Relaxed structures: SrZn2GeSi

In SrZn2GeSi, a fraction x of the Zn atoms was replaced by Cd. Every composition used one cell of 10 atoms with 4 of these sites, and the atoms and the lattice relaxed.

SrZn2GeSi (Fmm2), relaxed in r2SCAN (our DFT code):
{"group": "Fmm2", "cell": {"a": 6.159, "b": 6.167, "c": 10.312}, "sites": [["Ge", "4a", 0, 0, 0.6159], ["Si", "4a", 0, 0, 0.3778], ["Sr", "4a", 0, 0, 0.0008], ["Zn", "8b", 0.25, 0.25, 0.2521]]}

SrZn2GeSi (Fmm2), relaxed in PBEsol (our DFT code):
{"group": "Fmm2", "cell": {"a": 6.104, "b": 6.114, "c": 10.239}, "sites": [["Ge", "4a", 0, 0, 0.6161], ["Si", "4a", 0, 0, 0.3777], ["Sr", "4a", 0, 0, 0.0006], ["Zn", "8b", 0.25, 0.25, 0.2522]]}

SrZn2GeSi (Fmm2), relaxed in SOGGA (VASP):
{"group": "Fmm2", "cell": {"a": 6.078, "b": 6.087, "c": 10.212}, "sites": [["Ge", "4a", 0, 0, 0.6161], ["Si", "4a", 0, 0, 0.3779], ["Sr", "4a", 0, 0, 0.0005], ["Zn", "8b", 0.25, 0.25, 0.2521]]}

SrZn2GeSi (Fmm2), relaxed in r2SCAN+SOC (our DFT code):
{"group": "Fmm2", "cell": {"a": 6.158, "b": 6.167, "c": 10.312}, "sites": [["Ge", "4a", 0, 0, 0.6159], ["Si", "4a", 0, 0, 0.3778], ["Sr", "4a", 0, 0, 0.0008], ["Zn", "8b", 0.25, 0.25, 0.2521]]}

SrZn2GeSi (Fmm2), relaxed in HSE06 (our DFT code):
{"group": "Fmm2", "cell": {"a": 6.187, "b": 6.192, "c": 10.403}, "sites": [["Ge", "4a", 0, 0, 0.6153], ["Si", "4a", 0, 0, 0.3795], ["Sr", "4a", 0, 0, 0.0002], ["Zn", "8b", 0.25, 0.25, 0.2519]]}

Sr2Zn3CdGe2Si2 (C2), relaxed in PBEsol (our DFT code):
{"group": "C2", "cell": {"a": 6.185, "b": 10.423, "c": 6.197, "beta": 90.18}, "sites": [["Cd", "2a", 0, 0.0018, 0], ["Ge", "4c", 0.2402, 0.3637, 0.7398], ["Si", "4c", 0.2401, 0.6296, 0.26], ["Sr", "4c", 0.2495, 0.751, 0.7501], ["Zn", "2a", 0, 0.5023, 0], ["Zn", "2b", 0, 0.0022, 0.5], ["Zn", "2b", 0, 0.5026, 0.5]]}

Sr2Zn3CdGe2Si2 (C2), relaxed in SOGGA (VASP):
{"group": "C2", "cell": {"a": 6.159, "b": 10.399, "c": 6.168, "beta": 90.16}, "sites": [["Cd", "2a", 0, 0.0018, 0], ["Ge", "4c", 0.2401, 0.3636, 0.7397], ["Si", "4c", 0.2401, 0.63, 0.26], ["Sr", "4c", 0.2495, 0.7508, 0.7503], ["Zn", "2a", 0, 0.5021, 0], ["Zn", "2b", 0, 0.0022, 0.5], ["Zn", "2b", 0, 0.5025, 0.5]]}

Sr2Zn3CdGe2Si2 (C2), relaxed in r2SCAN+SOC (our DFT code):
{"group": "C2", "cell": {"a": 6.246, "b": 10.481, "c": 6.261, "beta": 90.18}, "sites": [["Cd", "2a", 0, 0.0017, 0], ["Ge", "4c", 0.241, 0.3635, 0.7401], ["Si", "4c", 0.2406, 0.6298, 0.2599], ["Sr", "4c", 0.2498, 0.7511, 0.7499], ["Zn", "2a", 0, 0.5023, 0], ["Zn", "2b", 0, 0.0022, 0.5], ["Zn", "2b", 0, 0.5024, 0.5]]}

SrZnCdGeSi (C2), relaxed in r2SCAN (our DFT code):
{"group": "C2", "cell": {"a": 6.343, "b": 10.672, "c": 4.468, "beta": 134.78}, "sites": [["Cd", "2b", 0, 0.248, 0.5], ["Ge", "2a", 0, 0.3896, 0], ["Si", "2a", 0, 0.6179, 0], ["Sr", "2a", 0, 0.9983, 0], ["Zn", "2b", 0, 0.7474, 0.5]]}

SrZnCdGeSi (C2), relaxed in PBEsol (our DFT code):
{"group": "C2", "cell": {"a": 6.269, "b": 10.629, "c": 4.419, "beta": 134.79}, "sites": [["Cd", "2b", 0, 0.7521, 0.5], ["Ge", "2a", 0, 0.6106, 0], ["Si", "2a", 0, 0.382, 0], ["Sr", "2a", 0, 0.0014, 0], ["Zn", "2b", 0, 0.2526, 0.5]]}

SrZnCdGeSi (C2), relaxed in SOGGA (VASP):
{"group": "C2", "cell": {"a": 6.242, "b": 10.608, "c": 4.402, "beta": 134.82}, "sites": [["Cd", "2b", 0, 0.752, 0.5], ["Ge", "2a", 0, 0.6107, 0], ["Si", "2a", 0, 0.3824, 0], ["Sr", "2a", 0, 0.0011, 0], ["Zn", "2b", 0, 0.2525, 0.5]]}

SrZnCdGeSi (C2), relaxed in r2SCAN+SOC (our DFT code):
{"group": "C2", "cell": {"a": 6.342, "b": 10.665, "c": 4.469, "beta": 134.78}, "sites": [["Cd", "2b", 0, 0.248, 0.5], ["Ge", "2a", 0, 0.3895, 0], ["Si", "2a", 0, 0.6179, 0], ["Sr", "2a", 0, 0.9984, 0], ["Zn", "2b", 0, 0.7475, 0.5]]}

SrZnCdGeSi (C2), relaxed in HSE06 (our DFT code):
{"group": "C2", "cell": {"a": 6.359, "b": 10.736, "c": 4.485, "beta": 134.83}, "sites": [["Cd", "2b", 0, 0.2482, 0.5], ["Ge", "2a", 0, 0.3895, 0], ["Si", "2a", 0, 0.6167, 0], ["Sr", "2a", 0, 0.9991, 0], ["Zn", "2b", 0, 0.7478, 0.5]]}

Sr2ZnCd3Ge2Si2 (C2), relaxed in PBEsol (our DFT code):
{"group": "C2", "cell": {"a": 6.329, "b": 10.817, "c": 6.333, "beta": 90.16}, "sites": [["Cd", "2a", 0, 0.002, 0], ["Cd", "2a", 0, 0.5014, 0], ["Cd", "2b", 0, 0.5021, 0.5], ["Ge", "4c", 0.239, 0.8591, 0.2614], ["Si", "4c", 0.2387, 0.1344, 0.739], ["Sr", "4c", 0.2498, 0.2508, 0.2492], ["Zn", "2b", 0, 0.0035, 0.5]]}

Sr2ZnCd3Ge2Si2 (C2), relaxed in SOGGA (VASP):
{"group": "C2", "cell": {"a": 6.302, "b": 10.792, "c": 6.301, "beta": 90.15}, "sites": [["Cd", "2a", 0, 0.0019, 0], ["Cd", "2a", 0, 0.5014, 0], ["Cd", "2b", 0, 0.5021, 0.5], ["Ge", "4c", 0.239, 0.859, 0.2616], ["Si", "4c", 0.2388, 0.1346, 0.739], ["Sr", "4c", 0.2497, 0.2507, 0.2489], ["Zn", "2b", 0, 0.0034, 0.5]]}

Sr2ZnCd3Ge2Si2 (C2), relaxed in r2SCAN+SOC (our DFT code):
{"group": "C2", "cell": {"a": 6.413, "b": 10.829, "c": 6.417, "beta": 90.22}, "sites": [["Cd", "2a", 0, 0.0019, 0], ["Cd", "2a", 0, 0.5013, 0], ["Cd", "2b", 0, 0.502, 0.5], ["Ge", "4c", 0.24, 0.8589, 0.261], ["Si", "4c", 0.2393, 0.1341, 0.7391], ["Sr", "4c", 0.2499, 0.7514, 0.7501], ["Zn", "2b", 0, 0.0035, 0.5]]}

SrCd2GeSi (Fmm2), relaxed in r2SCAN (our DFT code):
{"group": "Fmm2", "cell": {"a": 6.453, "b": 6.473, "c": 11.119}, "sites": [["Cd", "8b", 0.25, 0.25, 0.248], ["Ge", "4a", 0, 0, 0.3937], ["Si", "4a", 0, 0, 0.6129], ["Sr", "4a", 0, 0, 0.9987]]}

SrCd2GeSi (Fmm2), relaxed in PBEsol (our DFT code):
{"group": "Fmm2", "cell": {"a": 6.315, "b": 6.334, "c": 11.256}, "sites": [["Cd", "8b", 0.25, 0.25, 0.2521], ["Ge", "4a", 0, 0, 0.6054], ["Si", "4a", 0, 0, 0.3886], ["Sr", "4a", 0, 0, 0.0004]]}

SrCd2GeSi (Fmm2), relaxed in SOGGA (VASP):
{"group": "Fmm2", "cell": {"a": 6.284, "b": 6.305, "c": 11.239}, "sites": [["Cd", "8b", 0.25, 0.25, 0.2521], ["Ge", "4a", 0, 0, 0.6053], ["Si", "4a", 0, 0, 0.389], ["Sr", "4a", 0, 0, 0.0002]]}

SrCd2GeSi (Fmm2), relaxed in r2SCAN+SOC (our DFT code):
{"group": "Fmm2", "cell": {"a": 6.457, "b": 6.477, "c": 11.093}, "sites": [["Cd", "8b", 0.25, 0.25, 0.248], ["Ge", "4a", 0, 0, 0.3935], ["Si", "4a", 0, 0, 0.6132], ["Sr", "4a", 0, 0, 0.9986]]}

SrCd2GeSi (Fmm2), relaxed in HSE06 (our DFT code):
{"group": "Fmm2", "cell": {"a": 6.459, "b": 6.483, "c": 11.17}, "sites": [["Cd", "8b", 0.25, 0.25, 0.2482], ["Ge", "4a", 0, 0, 0.3934], ["Si", "4a", 0, 0, 0.6125], ["Sr", "4a", 0, 0, 0.9989]]}
